Monoclinic Ba2O8I3Br from first principles

Ba2O8I3Br was derived from SrO4Cl2 (Ccce) by replacing Cl by Br, then replacing Sr by Ba, then replacing 75% of the Br by I in an ordered pattern.

We optimised the atoms and lattice with plane-wave r2SCAN, keeping the symmetry. We then ran the hybrid HSE06 on the result. For comparison we relaxed it with PBEsol.

Computing times, on virtual CPUs of a shared AMD EPYC server
Method | k-points | One run
r2SCAN | 4×4×4 | 1.7 min on 1 CPU
PBEsol | 4×4×4 | 58 s on 1 CPU
HSE06 | 2×2×2 | 56 s on 1 CPU
DD-r2SCANH | 2×2×2 | 78 s on 1 CPU
One run is the wall time to compute the 14-atom cell from scratch, at fixed geometry with those k-points, plus any analysis of its bands, orbitals and charges, which differs between methods. One run of DD-r2SCANH leaves out the run for its permittivity.

Spin-orbit coupling is left out of the properties listed below, though the crystal holds I. The formation energy's elemental references include the Br2 molecule and the I2 molecule.

The crystal is monoclinic (C2). Its primitive cell in fractional coordinates:
a, b, c = 7.919, 7.919, 6.244 Å; α, β, γ = 90.33°, 90.33°, 131.39°
O 0.2625 0.0634 0.8419
O 0.2409 0.4384 0.6591
O 0.738 0.9292 0.8423
O 0.7588 0.5614 0.6527
O 0.0708 0.262 0.1577
O 0.4386 0.2412 0.3473
O 0.9366 0.7375 0.1581
O 0.5616 0.7591 0.3409
Br 0.6685 0.3315 0.5
I 0.8231 0.1769 0
I 0.3199 0.6801 0.5
I 0.1803 0.8197 0
Ba 0.999 0.001 0.5
Ba 0.5014 0.4986 0

Band gap (eV): r2SCAN gives 1.52, HSE06 gives 2.46, PBEsol gives 0.96
Formation energy (eV/atom): r2SCAN gives −1.048, PBEsol gives −1.053
Volume per atom (Å³): r2SCAN gives 20.98, PBEsol gives 19.88
Mean static permittivity: r2SCAN gives 7.3

In r2SCAN the gap is indirect; the valence edge is mainly I p and O p; the conduction edge is mainly I p and O p. The hybrid DD-r2SCANH in a DFT program disagrees on the band gap, giving 3.52 eV. The machine-learned potential SevenNet-l3i5 disagrees on the volume per atom, giving 23.26 Å³.

At 0 K, r2SCAN finds no imaginary vibration at the zone centre, though PBEsol finds it unstable against strain.